Tetragonal RbCuSi2 from first principles

RbCuSi2 was built from RbCuC2 (P42/mmc) by replacing C by Si.

Method
HSE06: hybrid DFT (VASP), gave the structure
r2SCAN: meta-GGA DFT (VASP), relaxed for itself
PBEsol: plane-wave DFT (VASP), relaxed for itself

Computing times, on virtual CPUs of a shared AMD EPYC server
Method | k-points | One run
HSE06 (VASP) | 3×3×2 | 5 min on 8 CPUs
PBEsol (VASP) | 5×5×3 | 1.9 min on 1 CPU
r2SCAN (VASP) | 5×5×3 | 5.1 min on 2 CPUs
One run is the wall time to compute the 8-atom cell from scratch, at fixed geometry with those k-points, plus any analysis of its bands, orbitals and charges, which differs between methods. Semilocal runs correct the energies, forces and stresses of HSE06 (VASP) for a coarse k-mesh, and a single run's time leaves them out.

The cell's proportions changed by 47% as it relaxed. A machine-learned potential finds that this structure, once disturbed, distorts and gains at least 376 meV per atom. Relaxed with PBEsol (Quantum ESPRESSO) in place of PBEsol (VASP), this cell has proportions that differ by 2%, so its geometry is uncertain. The HSE06 k-mesh is coarse, which can put its gap about 0.05 eV off.

Structure
The crystal is tetragonal (P42/mmc). Its primitive cell in POSCAR format:
RbCuSi2
1.0
6.4799 0 0
0 6.4799 0
0 0 8.6099
Si Cu Rb
4 2 2
Direct
0.1589 0.5 0.5
0.8411 0.5 0.5
0.5 0.1589 0
0.5 0.8411 0
0.5 0.5 0
0.5 0.5 0.5
0 0 0.25
0 0 0.75

Properties
Property | HSE06 | r2SCAN | PBEsol
Band gap (eV) | 1.28 | 0.59 | 0.22
Formation energy (eV/atom) | 0.565 | 0.578 | 0.666
Volume per atom (Å³) | 45.19 | 41.27 | 38.16
Harmonic-mean electron mass (m_e) | n/a | 0.204 | n/a
Highest TO phonon at Γ (cm⁻¹) | n/a | n/a | 696

In HSE06 the gap is direct. In Quantum ESPRESSO, PBEsol gives a volume per atom of 37.09 Å³ (while in VASP it gives 38.16 Å³). LDA in the program GPAW has no result, as it relaxes the crystal to another structure. The machine-learned potential MACE-MPA-0 has no result, as it relaxes the crystal to another structure.

Stability
At 0 K, PBEsol finds it unstable, with imaginary vibration at the zone centre (down to 70i cm⁻¹). In HSE06 it is unstable against its elements.